Relaxed structures: MgPtIn4

In MgPtIn4, one Pt atom in 4 was replaced by Al, Co or Ni. All runs used one cell of 24 atoms, in which the atoms and the lattice relaxed.

MgPtIn4 (I4/mcm), relaxed in r2SCAN:
{"group": "I4/mcm", "cell": {"a": 6.94, "c": 11.032}, "sites": [["In", "16l", 0.1534, 0.3466, 0.3589], ["Mg", "4c", 0, 0, 0], ["Pt", "4a", 0, 0, 0.25]]}

MgPtIn4 (I4/mcm), relaxed in r2SCAN+rVV10:
{"group": "I4/mcm", "cell": {"a": 6.898, "c": 10.993}, "sites": [["In", "16l", 0.1535, 0.3465, 0.3593], ["Mg", "4c", 0, 0, 0], ["Pt", "4a", 0, 0, 0.25]]}

Al substituting for Pt in MgPtIn4 (I4/mcm), 1 in 4, relaxed in r2SCAN:
{"group": "P422", "cell": {"a": 6.987, "c": 11.111}, "sites": [["Al", "1a", 0, 0, 0], ["In", "8p", 0.1534, 0.3471, 0.3934], ["In", "8p", 0.1599, 0.3555, 0.1148], ["Mg", "2g", 0, 0, 0.257], ["Mg", "2h", 0.5, 0.5, 0.2557], ["Pt", "1b", 0, 0, 0.5], ["Pt", "1c", 0.5, 0.5, 0], ["Pt", "1d", 0.5, 0.5, 0.5]]}

Al substituting for Pt in MgPtIn4 (I4/mcm), 1 in 4, relaxed in PBEsol:
{"group": "P422", "cell": {"a": 6.925, "c": 11.1}, "sites": [["Al", "1a", 0, 0, 0], ["In", "8p", 0.1539, 0.3468, 0.3925], ["In", "8p", 0.1598, 0.3546, 0.115], ["Mg", "2g", 0, 0, 0.2565], ["Mg", "2h", 0.5, 0.5, 0.2554], ["Pt", "1b", 0, 0, 0.5], ["Pt", "1c", 0.5, 0.5, 0], ["Pt", "1d", 0.5, 0.5, 0.5]]}

Al substituting for Pt in MgPtIn4 (I4/mcm), 1 in 4, relaxed in r2SCAN+rVV10:
{"group": "P422", "cell": {"a": 6.946, "c": 11.069}, "sites": [["Al", "1a", 0, 0, 0], ["In", "8p", 0.1535, 0.3471, 0.3931], ["In", "8p", 0.1598, 0.3552, 0.1151], ["Mg", "2g", 0, 0, 0.2567], ["Mg", "2h", 0.5, 0.5, 0.2556], ["Pt", "1b", 0, 0, 0.5], ["Pt", "1c", 0.5, 0.5, 0], ["Pt", "1d", 0.5, 0.5, 0.5]]}

Co substituting for Pt in MgPtIn4 (I4/mcm), 1 in 4, relaxed in r2SCAN:
{"group": "P422", "cell": {"a": 6.888, "c": 11.045}, "sites": [["Co", "1a", 0, 0, 0], ["In", "8p", 0.1499, 0.3351, 0.1077], ["In", "8p", 0.1544, 0.3467, 0.3897], ["Mg", "2g", 0, 0, 0.2498], ["Mg", "2h", 0.5, 0.5, 0.2469], ["Pt", "1b", 0, 0, 0.5], ["Pt", "1c", 0.5, 0.5, 0], ["Pt", "1d", 0.5, 0.5, 0.5]]}

Co substituting for Pt in MgPtIn4 (I4/mcm), 1 in 4, relaxed in PBEsol:
{"group": "P422", "cell": {"a": 6.816, "c": 11.056}, "sites": [["Co", "1a", 0, 0, 0], ["In", "8p", 0.1503, 0.3349, 0.1083], ["In", "8p", 0.155, 0.3461, 0.3887], ["Mg", "2g", 0, 0, 0.2496], ["Mg", "2h", 0.5, 0.5, 0.2468], ["Pt", "1b", 0, 0, 0.5], ["Pt", "1c", 0.5, 0.5, 0], ["Pt", "1d", 0.5, 0.5, 0.5]]}

Co substituting for Pt in MgPtIn4 (I4/mcm), 1 in 4, relaxed in r2SCAN+rVV10:
{"group": "P422", "cell": {"a": 6.848, "c": 11.0}, "sites": [["Co", "1a", 0, 0, 0], ["In", "8p", 0.15, 0.3352, 0.1079], ["In", "8p", 0.1544, 0.3467, 0.3893], ["Mg", "2g", 0, 0, 0.2496], ["Mg", "2h", 0.5, 0.5, 0.2469], ["Pt", "1b", 0, 0, 0.5], ["Pt", "1c", 0.5, 0.5, 0], ["Pt", "1d", 0.5, 0.5, 0.5]]}

Ni substituting for Pt in MgPtIn4 (I4/mcm), 1 in 4, relaxed in r2SCAN:
{"group": "P422", "cell": {"a": 6.904, "c": 11.034}, "sites": [["In", "8p", 0.1509, 0.3389, 0.1078], ["In", "8p", 0.1533, 0.3467, 0.3906], ["Mg", "2g", 0, 0, 0.2498], ["Mg", "2h", 0.5, 0.5, 0.2482], ["Ni", "1a", 0, 0, 0], ["Pt", "1b", 0, 0, 0.5], ["Pt", "1c", 0.5, 0.5, 0], ["Pt", "1d", 0.5, 0.5, 0.5]]}

Ni substituting for Pt in MgPtIn4 (I4/mcm), 1 in 4, relaxed in PBEsol:
{"group": "P422", "cell": {"a": 6.843, "c": 11.009}, "sites": [["In", "8p", 0.1512, 0.3388, 0.1083], ["In", "8p", 0.1538, 0.3462, 0.3899], ["Mg", "2g", 0, 0, 0.2495], ["Mg", "2h", 0.5, 0.5, 0.2482], ["Ni", "1a", 0, 0, 0], ["Pt", "1b", 0, 0, 0.5], ["Pt", "1c", 0.5, 0.5, 0], ["Pt", "1d", 0.5, 0.5, 0.5]]}

Ni substituting for Pt in MgPtIn4 (I4/mcm), 1 in 4, relaxed in r2SCAN+rVV10:
{"group": "P422", "cell": {"a": 6.862, "c": 10.99}, "sites": [["In", "8p", 0.151, 0.3388, 0.1081], ["In", "8p", 0.1534, 0.3466, 0.3902], ["Mg", "2g", 0, 0, 0.2496], ["Mg", "2h", 0.5, 0.5, 0.2482], ["Ni", "1a", 0, 0, 0], ["Pt", "1b", 0, 0, 0.5], ["Pt", "1c", 0.5, 0.5, 0], ["Pt", "1d", 0.5, 0.5, 0.5]]}
